Relaxed structures: Ge6SSe2Te3

In Ge6SSe2Te3, every Ge atom was replaced by Cd or Sn. Each began in the structure of Ge6SSe2Te3, and the atoms and the lattice relaxed within its symmetry.

Ge6SSe2Te3 (C2/m), unstable to distortion according to a learned potential, relaxed in PBEsol (VASP):
{"group": "C2/m", "cell": {"a": 6.991, "b": 12.102, "c": 6.956, "beta": 109.58}, "sites": [["Ge", "4i", 0.2493, 0, 0.2683], ["Ge", "8j", 0.2393, 0.1631, 0.7284], ["S", "2c", 0, 0, 0.5], ["Se", "4h", 0, 0.3334, 0.5], ["Te", "2b", 0, 0.5, 0], ["Te", "4g", 0, 0.1691, 0]]}

Sn6SSe2Te3 (C2/m), relaxed in PBEsol (VASP):
{"group": "C2/m", "cell": {"a": 7.464, "b": 12.928, "c": 7.426, "beta": 109.59}, "sites": [["S", "2c", 0, 0, 0.5], ["Se", "4h", 0, 0.3341, 0.5], ["Sn", "4i", 0.2496, 0, 0.2689], ["Sn", "8j", 0.2392, 0.1632, 0.7284], ["Te", "2b", 0, 0.5, 0], ["Te", "4g", 0, 0.1697, 0]]}

Sn6SSe2Te3 (C2/m), held on the lattice of Ge6SSe2Te3, relaxed in PBEsol (VASP):
{"group": "C2/m", "cell": {"a": 6.994, "b": 12.107, "c": 6.959, "beta": 109.57}, "sites": [["S", "2c", 0, 0, 0.5], ["Se", "4h", 0, 0.3355, 0.5], ["Sn", "4i", 0.2472, 0, 0.2674], ["Sn", "8j", 0.237, 0.1629, 0.7246], ["Te", "2b", 0, 0.5, 0], ["Te", "4g", 0, 0.1719, 0]]}
